Relaxed structures: B2SbAs

In B2SbAs, one B atom in 16 (next to 3 As and 1 Sb) was replaced by Si or Ge. All runs used one cell of 32 atoms, in which the atoms and the lattice relaxed.

Si substituting for B (next to 3 As and 1 Sb) in B2SbAs (R3m), 1 in 16, relaxed in r2SCAN (VASP):
{"group": "R3m", "cell": {"a": 7.201, "c": 35.014}, "sites": [["As", "3a", 0, 0, 0.1907], ["As", "3a", 0, 0, 0.937], ["As", "9b", 0.0004, 0.5002, 0.9355], ["As", "9b", 0.1803, 0.3607, 0.5256], ["B", "3a", 0, 0, 0.2502], ["B", "3a", 0, 0, 0.7494], ["B", "3a", 0, 0, 0.9952], ["B", "9b", 0, 0.5, 0.5052], ["B", "9b", 0.0047, 0.5024, 0.7487], ["B", "9b", 0.1668, 0.3336, 0.328], ["B", "9b", 0.1688, 0.3376, 0.5847], ["Sb", "3a", 0, 0, 0.4343], ["Sb", "3a", 0, 0, 0.6843], ["Sb", "9b", 0.0009, 0.5004, 0.4392], ["Sb", "9b", 0.0011, 0.5006, 0.6839], ["Si", "3a", 0, 0, 0.5062]]}

Si substituting for B (next to 3 As and 1 Sb) in B2SbAs (R3m), 1 in 16, relaxed in PBEsol (VASP):
{"group": "R3m", "cell": {"a": 7.178, "c": 34.89}, "sites": [["As", "3a", 0, 0, 0.3093], ["As", "3a", 0, 0, 0.563], ["As", "9b", 0.029, 0.5145, 0.3077], ["As", "9b", 0.1669, 0.3337, 0.898], ["B", "3a", 0, 0, 0.2498], ["B", "3a", 0, 0, 0.5048], ["B", "3a", 0, 0, 0.7507], ["B", "9b", 0.0003, 0.5002, 0.5054], ["B", "9b", 0.0007, 0.5003, 0.9948], ["B", "9b", 0.0042, 0.5021, 0.2485], ["B", "9b", 0.1691, 0.3383, 0.0846], ["Sb", "3a", 0, 0, 0.0658], ["Sb", "3a", 0, 0, 0.8157], ["Sb", "9b", 0.1671, 0.3342, 0.394], ["Sb", "9b", 0.1672, 0.3344, 0.1494], ["Si", "3a", 0, 0, 0.9936]]}

Ge substituting for B (next to 3 As and 1 Sb) in B2SbAs (R3m), 1 in 16, relaxed in r2SCAN (VASP):
{"group": "R3m", "cell": {"a": 7.216, "c": 35.103}, "sites": [["As", "3a", 0, 0, 0.4376], ["As", "3a", 0, 0, 0.6905], ["As", "9b", 0.0005, 0.5002, 0.4355], ["As", "9b", 0.184, 0.368, 0.026], ["B", "3a", 0, 0, 0.2493], ["B", "3a", 0, 0, 0.4954], ["B", "3a", 0, 0, 0.75], ["B", "9b", 0.002, 0.501, 0.0052], ["B", "9b", 0.0052, 0.5026, 0.2486], ["B", "9b", 0.1668, 0.3336, 0.828], ["B", "9b", 0.1696, 0.3392, 0.0848], ["Ge", "3a", 0, 0, 0.006], ["Sb", "3a", 0, 0, 0.1843], ["Sb", "3a", 0, 0, 0.9332], ["Sb", "9b", 0.0009, 0.5004, 0.9392], ["Sb", "9b", 0.0014, 0.5007, 0.1839]]}

Ge substituting for B (next to 3 As and 1 Sb) in B2SbAs (R3m), 1 in 16, relaxed in PBEsol (VASP):
{"group": "R3m", "cell": {"a": 7.189, "c": 34.982}, "sites": [["As", "3a", 0, 0, 0.1905], ["As", "3a", 0, 0, 0.9375], ["As", "9b", 0.0004, 0.5002, 0.9354], ["As", "9b", 0.1845, 0.369, 0.5261], ["B", "3a", 0, 0, 0.2501], ["B", "3a", 0, 0, 0.7493], ["B", "3a", 0, 0, 0.9954], ["B", "9b", 0.0006, 0.5003, 0.5051], ["B", "9b", 0.0055, 0.5027, 0.7485], ["B", "9b", 0.1668, 0.3336, 0.3279], ["B", "9b", 0.1695, 0.339, 0.585], ["Ge", "3a", 0, 0, 0.5062], ["Sb", "3a", 0, 0, 0.4332], ["Sb", "3a", 0, 0, 0.6843], ["Sb", "9b", 0.0008, 0.5004, 0.4393], ["Sb", "9b", 0.0013, 0.5006, 0.684]]}
